Crystal record: Ba2ZnCd3Al2Si2 (C2)

Ba2ZnCd3Al2Si2 was derived from SrZn2GeSi (I4mm) by replacing 75% of the Zn by Cd in an ordered pattern, then replacing Ge by Al, then replacing Sr by Ba.

The geometry is from r2SCAN (our DFT code, 500 eV cutoff) under symmetry constraints. Values from PBEsol (our DFT code), the hybrid HISS+SOC (our DFT code) and the machine-learned potential PET-OMAD-S follow a separate relaxation.

Computing times, on virtual CPUs of a shared AMD EPYC server
Method | k-points | One run
r2SCAN (our DFT code) | 6×6×5 | 3.3 min on 1 CPU
PBEsol (our DFT code) | 6×6×5 | 2 min on 1 CPU
mBEEF (VASP) | 6×6×5 | not given
r2SCAN+D3(BJ) (our DFT code) | 6×6×5 | 88 s on 1 CPU
HSE06 (our DFT code) | 6×6×5 | 2.2 min on 8 CPUs
HISS+SOC (our DFT code) | 6×6×5 | 6.2 min on 16 CPUs
PET-OMAD-S | n/a | under 1 s on 1 CPU
One run is the wall time to compute the 10-atom cell from scratch, at fixed geometry with those k-points, plus any analysis of its bands, orbitals and charges, which differs between methods.

HISS+SOC tends to make a metal's bands too wide and its moments too large, so a GGA is often nearer to measurement. HISS is a doubly range-separated hybrid on PBE, with exact exchange only at middle range. The density of states is a broadened average over interpolated bands, and can be 20% or more from the value at the Fermi level itself.

data_Ba2ZnCd3Al2Si2
_symmetry_space_group_name_H-M 'C2'
_symmetry_Int_Tables_number 5
_cell_length_a 6.529
_cell_length_b 11.226
_cell_length_c 6.516
_cell_angle_alpha 90
_cell_angle_beta 90.05
_cell_angle_gamma 90
loop_
_atom_site_label
_atom_site_fract_x
_atom_site_fract_y
_atom_site_fract_z
Si1 0.2574 0.862 0.2407
Cd1 0 0.5004 0.5
Cd2 0 0.9992 0
Cd3 0 0.0014 0.5
Zn1 0 0.4979 0
Al1 0.2427 0.6364 0.2405
Ba1 0.2488 0.2534 0.2512

Formation energy (eV/atom): r2SCAN gives −0.302, PBEsol gives −0.287, PET-OMAD-S gives −0.283
Volume per atom (Å³): r2SCAN gives 23.88, PBEsol gives 22.93, HISS+SOC gives 23.75, PET-OMAD-S gives 22.98
Bulk modulus (GPa): PBEsol gives 57, PET-OMAD-S gives 54
Density of states within 0.4 eV of E_F (states/eV per atom): r2SCAN gives 0.29, PBEsol gives 0.30, HISS+SOC gives 0.24
Shear modulus (GPa): PBEsol gives 40, PET-OMAD-S gives 37
Debye temperature from elasticity (K): PBEsol gives 308, PET-OMAD-S gives 295

It has no band gap in r2SCAN. It has none in HSE06 or HISS+SOC either.

At 0 K, r2SCAN finds no imaginary vibration at the zone centre.